Relaxed structures: Ta3NbSe8

In Ta3NbSe8, every Se atom was replaced by S or Te. Each began in the structure of Ta3NbSe8, and the atoms and the lattice relaxed within its symmetry.

Ta3NbSe8 (R-3m), relaxed in LDA (VASP):
{"group": "R-3m", "cell": {"a": 6.787, "c": 19.001}, "sites": [["Nb", "3a", 0, 0, 0], ["Se", "6c", 0, 0, 0.2456], ["Se", "18h", 0.0011, 0.5005, 0.2455], ["Ta", "9e", 0, 0.5, 0]]}

Ta3NbSe8 (R-3m), relaxed in BEEF-vdW (VASP):
{"group": "R-3m", "cell": {"a": 7.007, "c": 20.488}, "sites": [["Nb", "3a", 0, 0, 0], ["Se", "6c", 0, 0, 0.2522], ["Se", "18h", 0.0017, 0.5008, 0.252], ["Ta", "9e", 0, 0.5, 0]]}

Ta3NbSe8 (R-3m), relaxed in HSE06+D3(BJ) (our DFT code):
{"group": "R-3m", "cell": {"a": 6.792, "c": 18.603}, "sites": [["Nb", "3a", 0, 0, 0], ["Se", "6c", 0, 0, 0.2441], ["Se", "18h", 0.001, 0.5005, 0.244], ["Ta", "9e", 0, 0.5, 0]]}

Ta3NbSe8 (R-3m), relaxed in vdW-DF-cx (SIESTA):
{"group": "R-3m", "cell": {"a": 6.902, "c": 19.09}, "sites": [["Nb", "3a", 0, 0, 0], ["Se", "6c", 0, 0, 0.2455], ["Se", "18h", 0.0015, 0.5007, 0.2453], ["Ta", "9e", 0, 0.5, 0]]}

Ta3NbS8 (R-3m), relaxed in BEEF-vdW (VASP):
{"group": "R-3m", "cell": {"a": 6.765, "c": 19.392}, "sites": [["Nb", "3a", 0, 0, 0], ["S", "6c", 0, 0, 0.2542], ["S", "18h", 0.0021, 0.5011, 0.254], ["Ta", "9e", 0, 0.5, 0]]}

Ta3NbS8 (R-3m), relaxed in HSE06+D3(BJ) (our DFT code):
{"group": "R-3m", "cell": {"a": 6.607, "c": 17.596}, "sites": [["Nb", "3a", 0, 0, 0], ["S", "6c", 0, 0, 0.2462], ["S", "18h", 0.0014, 0.5007, 0.2461], ["Ta", "9e", 0, 0.5, 0]]}

Ta3NbS8 (R-3m), relaxed in vdW-DF-cx (SIESTA):
{"group": "R-3m", "cell": {"a": 6.665, "c": 17.914}, "sites": [["Nb", "3a", 0, 0, 0], ["S", "6c", 0, 0, 0.2471], ["S", "18h", 0.0022, 0.5011, 0.2469], ["Ta", "9e", 0, 0.5, 0]]}

Ta3NbTe8 (R-3m), relaxed in rVV10 (our DFT code):
{"group": "R-3m", "cell": {"a": 7.457, "c": 21.238}, "sites": [["Nb", "3a", 0, 0, 0], ["Ta", "9e", 0, 0.5, 0], ["Te", "6c", 0, 0, 0.2466], ["Te", "18h", 0.001, 0.5005, 0.2464]]}

Ta3NbTe8 (R-3m), relaxed in LDA (VASP):
{"group": "R-3m", "cell": {"a": 7.186, "c": 20.59}, "sites": [["Nb", "3a", 0, 0, 0], ["Ta", "9e", 0, 0.5, 0], ["Te", "6c", 0, 0, 0.2444], ["Te", "18h", 0.0006, 0.5003, 0.2443]]}

Ta3NbTe8 (R-3m), relaxed in BEEF-vdW (VASP):
{"group": "R-3m", "cell": {"a": 7.396, "c": 21.8}, "sites": [["Nb", "3a", 0, 0, 0], ["Ta", "9e", 0, 0.5, 0], ["Te", "6c", 0, 0, 0.249], ["Te", "18h", 0.001, 0.5005, 0.2488]]}

Ta3NbTe8 (R-3m), relaxed in HSE06+D3(BJ) (our DFT code):
{"group": "R-3m", "cell": {"a": 7.13, "c": 20.143}, "sites": [["Nb", "3a", 0, 0, 0], ["Ta", "9e", 0, 0.5, 0], ["Te", "6c", 0, 0, 0.2423], ["Te", "18h", 0.0004, 0.5002, 0.2422]]}

Ta3NbTe8 (R-3m), relaxed in vdW-DF-cx (SIESTA):
{"group": "R-3m", "cell": {"a": 7.304, "c": 20.731}, "sites": [["Nb", "3a", 0, 0, 0], ["Ta", "9e", 0, 0.5, 0], ["Te", "6c", 0, 0, 0.2443], ["Te", "18h", 0.0007, 0.5003, 0.2442]]}

Ta3NbS8 (R-3m), held on the lattice of Ta3NbSe8, relaxed in r2SCAN+D3(BJ) (our DFT code):
{"group": "R-3m", "cell": {"a": 6.966, "c": 19.24}, "sites": [["Nb", "3a", 0, 0, 0], ["S", "6c", 0, 0, 0.2568], ["S", "18h", 0.0031, 0.5016, 0.2566], ["Ta", "9e", 0, 0.5, 0]]}

Ta3NbS8 (R-3m), held on the lattice of Ta3NbSe8, relaxed in rVV10 (our DFT code):
{"group": "R-3m", "cell": {"a": 7.046, "c": 19.434}, "sites": [["Nb", "3a", 0, 0, 0], ["S", "6c", 0, 0, 0.2563], ["S", "18h", 0.003, 0.5015, 0.2562], ["Ta", "9e", 0, 0.5, 0]]}

Ta3NbS8 (R-3m), held on the lattice of Ta3NbSe8, relaxed in BEEF-vdW (VASP):
{"group": "R-3m", "cell": {"a": 7.007, "c": 20.488}, "sites": [["Nb", "3a", 0, 0, 0], ["S", "6c", 0, 0, 0.2607], ["S", "18h", 0.0029, 0.5014, 0.2606], ["Ta", "9e", 0, 0.5, 0]]}

Ta3NbS8 (R-3m), held on the lattice of Ta3NbSe8, relaxed in HSE06+D3(BJ) (our DFT code):
{"group": "R-3m", "cell": {"a": 6.791, "c": 18.608}, "sites": [["Nb", "3a", 0, 0, 0], ["S", "6c", 0, 0, 0.2524], ["S", "18h", 0.002, 0.501, 0.2524], ["Ta", "9e", 0, 0.5, 0]]}

Ta3NbS8 (R-3m), held on the lattice of Ta3NbSe8, relaxed in vdW-DF-cx (SIESTA):
{"group": "R-3m", "cell": {"a": 6.902, "c": 19.085}, "sites": [["Nb", "3a", 0, 0, 0], ["S", "6c", 0, 0, 0.2548], ["S", "18h", 0.0029, 0.5015, 0.2547], ["Ta", "9e", 0, 0.5, 0]]}
